Relaxed structures: CuAlO2

In CuAlO2, one O atom in 16 was replaced by H, As or Br. All runs used one cell of 32 atoms, in which the atoms and the lattice relaxed.

CuAlO2 (P63/mmc), relaxed in vdW-DF3-opt2 (Quantum ESPRESSO):
{"group": "P6_3/mmc", "cell": {"a": 2.863, "c": 11.354}, "sites": [["Al", "2a", 0, 0, 0], ["Cu", "2d", "1/3", "2/3", 0.75], ["O", "4f", "1/3", "2/3", 0.5854]]}

H substituting for O in CuAlO2 (P63/mmc), 1 in 16, relaxed in r2SCAN (our DFT code):
{"group": "P3m1", "cell": {"a": 5.68, "c": 11.378}, "sites": [["Al", "1b", "1/3", "2/3", 0.0034], ["Al", "1b", "1/3", "2/3", 0.5004], ["Al", "3d", 0.3318, 0.1659, 0.4996], ["Al", "3d", 0.3419, 0.171, 0.9956], ["Cu", "1a", 0, 0, 0.2453], ["Cu", "1c", "2/3", "1/3", 0.7462], ["Cu", "3d", 0.1696, 0.3393, 0.7504], ["Cu", "3d", 0.5013, 0.0026, 0.2503], ["H", "1a", 0, 0, 0.0937], ["O", "1a", 0, 0, 0.4181], ["O", "1c", "2/3", "1/3", 0.5841], ["O", "1c", "2/3", "1/3", 0.911], ["O", "3d", 0.0004, 0.5002, 0.4152], ["O", "3d", 0.1634, 0.3267, 0.9186], ["O", "3d", 0.1671, 0.3343, 0.5862], ["O", "3d", 0.5017, 0.0035, 0.0833]]}

H substituting for O in CuAlO2 (P63/mmc), 1 in 16, relaxed in PBEsol (our DFT code):
{"group": "P3m1", "cell": {"a": 5.692, "c": 11.337}, "sites": [["Al", "1b", "1/3", "2/3", 0.0032], ["Al", "1b", "1/3", "2/3", 0.5003], ["Al", "3d", 0.3317, 0.1659, 0.4993], ["Al", "3d", 0.3416, 0.1708, 0.996], ["Cu", "1a", 0, 0, 0.2446], ["Cu", "1c", "2/3", "1/3", 0.7464], ["Cu", "3d", 0.1705, 0.341, 0.7505], ["Cu", "3d", 0.5009, 0.0018, 0.2501], ["H", "1a", 0, 0, 0.0974], ["O", "1a", 0, 0, 0.4163], ["O", "1c", "2/3", "1/3", 0.5842], ["O", "1c", "2/3", "1/3", 0.9109], ["O", "3d", 0.0005, 0.5002, 0.4143], ["O", "3d", 0.1634, 0.3267, 0.9184], ["O", "3d", 0.1669, 0.3338, 0.5861], ["O", "3d", 0.5016, 0.0032, 0.0842]]}

H substituting for O in CuAlO2 (P63/mmc), 1 in 16, relaxed in vdW-DF3-opt2 (Quantum ESPRESSO):
{"group": "P3m1", "cell": {"a": 5.717, "c": 11.432}, "sites": [["Al", "1b", "1/3", "2/3", 0.0036], ["Al", "1b", "1/3", "2/3", 0.5003], ["Al", "3d", 0.3317, 0.1659, 0.4993], ["Al", "3d", 0.3417, 0.1709, 0.9959], ["Cu", "1a", 0, 0, 0.2442], ["Cu", "1c", "2/3", "1/3", 0.7463], ["Cu", "3d", 0.1692, 0.3385, 0.7505], ["Cu", "3d", 0.5016, 0.0031, 0.2503], ["H", "1a", 0, 0, 0.0953], ["O", "1a", 0, 0, 0.4167], ["O", "1c", "2/3", "1/3", 0.584], ["O", "1c", "2/3", "1/3", 0.9112], ["O", "3d", 0.0004, 0.5002, 0.4148], ["O", "3d", 0.1634, 0.3268, 0.9188], ["O", "3d", 0.167, 0.3339, 0.586], ["O", "3d", 0.5017, 0.0034, 0.0839]]}

As substituting for O in CuAlO2 (P63/mmc), 1 in 16, spin-polarized, relaxed in r2SCAN (our DFT code):
32
Lattice="5.7334 0.0166 -0.0552 -2.8523 4.9645 0.0491 -0.1111 0.0499 11.6054" pbc="T T T"
O 2.975 1.716 0.798
O 1.557 4.159 0.756
O -1.338 4.148 0.876
As 0.213 1.66 2.007
Cu 0.997 3.678 2.711
Cu 2.654 1.707 2.807
Cu -1.517 4.32 2.886
Cu 4.77 0.636 3.473
O 2.786 1.767 4.816
O -1.504 4.252 4.879
O 1.354 4.288 4.879
O -0.088 1.741 5.002
Al 2.784 0.112 5.807
Al -1.493 2.589 5.838
Al 1.357 2.587 5.796
Al -0.049 0.113 5.931
O 1.404 0.925 6.828
O 4.211 0.932 6.804
O -0.049 3.434 6.826
O 2.812 3.411 6.761
Cu 2.843 3.399 8.6
Cu 1.399 0.929 8.682
Cu 4.256 0.953 8.652
Cu -0.044 3.387 8.684
O 2.87 3.412 10.448
O 4.315 0.961 10.527
O 1.377 0.932 10.564
O -0.035 3.346 10.571
Al 1.484 2.612 11.409
Al 2.851 0.089 11.528
Al -1.491 2.587 11.493
Al -2.876 4.992 11.514

As substituting for O in CuAlO2 (P63/mmc), 1 in 16, spin-polarized, relaxed in PBEsol (our DFT code):
32
Lattice="5.7447 0.019 -0.0626 -2.8559 4.974 0.052 -0.1269 0.0486 11.5357" pbc="T T T"
O 2.991 1.719 0.811
O 1.568 4.169 0.776
O -1.33 4.156 0.895
As 0.234 1.666 1.992
Cu 0.995 3.692 2.699
Cu 2.648 1.71 2.786
Cu -1.532 4.347 2.87
Cu 4.775 0.649 3.433
O 2.777 1.77 4.766
O -1.523 4.258 4.837
O 1.338 4.29 4.821
O -0.102 1.745 4.954
Al 2.774 0.111 5.758
Al -1.51 2.591 5.798
Al 1.346 2.59 5.752
Al -0.063 0.11 5.888
O 2.803 3.417 6.715
O 1.395 0.928 6.783
O 4.206 0.932 6.751
O -0.061 3.439 6.782
Cu 2.839 3.406 8.549
Cu 1.394 0.929 8.628
Cu 4.252 0.952 8.593
Cu -0.054 3.395 8.632
O 2.869 3.418 10.389
O 1.375 0.929 10.495
O 4.311 0.96 10.458
O -0.043 3.357 10.506
Al 1.476 2.613 11.348
Al -1.493 2.586 11.443
Al 2.848 0.089 11.463
Al -2.887 5.005 11.459

Br substituting for O in CuAlO2 (P63/mmc), 1 in 16, spin-polarized, relaxed in r2SCAN (our DFT code):
32
Lattice="5.7676 -0.019 0.0739 -2.9005 5.0115 -0.1095 0.1481 -0.1673 11.6768" pbc="T T T"
O -1.612 4.282 0.637
O 2.755 1.81 0.808
O 1.372 4.276 0.784
Br -0.213 1.916 1.625
Cu 2.915 1.452 2.921
Cu -1.063 3.931 2.861
Cu 1.503 4.199 2.873
Cu 0.648 0.778 3.377
O 1.545 4.035 4.84
O 2.998 1.523 4.922
O -1.33 4.01 4.878
O 0.102 1.53 5.015
Al -1.348 2.374 5.822
Al 0.087 4.873 5.791
Al 1.538 2.373 5.851
Al 2.968 4.86 5.886
O 0.094 3.235 6.822
O 2.951 3.206 6.809
O 1.549 0.706 6.882
O 4.393 0.692 6.918
Cu 2.915 3.222 8.624
Cu 1.49 0.765 8.735
Cu 0.088 3.228 8.678
Cu 4.399 0.725 8.775
O 2.904 3.249 10.461
O 1.429 0.813 10.627
O 0.063 3.217 10.575
O 4.417 0.771 10.677
Al 4.266 2.488 11.445
Al 5.817 -0.171 11.528
Al 1.555 2.485 11.467
Al 2.923 -0.064 11.695

Br substituting for O in CuAlO2 (P63/mmc), 1 in 16, spin-polarized, relaxed in PBEsol (our DFT code) (doubtful):
32
Lattice="5.7723 -0.0205 0.0467 -2.9039 5.0277 -0.0822 0.0947 -0.1376 11.5745" pbc="T T T"
Al 2.803 0.095 0.021
O -1.58 4.282 0.687
O 1.392 4.284 0.826
O 2.793 1.804 0.852
Br -0.145 1.886 1.667
Cu -1.179 3.785 2.783
Cu 1.505 4.201 2.842
Cu 2.893 1.627 2.865
Cu 0.697 0.671 3.393
O 2.94 1.564 4.814
O -1.384 4.064 4.82
O 1.486 4.084 4.777
O 0.047 1.573 4.936
Al 0.034 4.92 5.731
Al 1.48 2.415 5.78
Al 4.374 2.395 5.808
Al 2.912 4.912 5.829
O 2.905 3.241 6.732
O 1.505 0.742 6.804
O 4.342 0.729 6.825
O 0.043 3.275 6.759
Cu 2.871 3.252 8.548
Cu 0.052 3.266 8.609
Cu 1.459 0.801 8.656
Cu 4.354 0.755 8.681
O 2.871 3.28 10.386
O 1.41 0.837 10.546
O 0.033 3.256 10.498
O 4.38 0.794 10.578
Al 4.253 2.514 11.349
Al 5.792 -0.146 11.421
Al 1.519 2.514 11.393
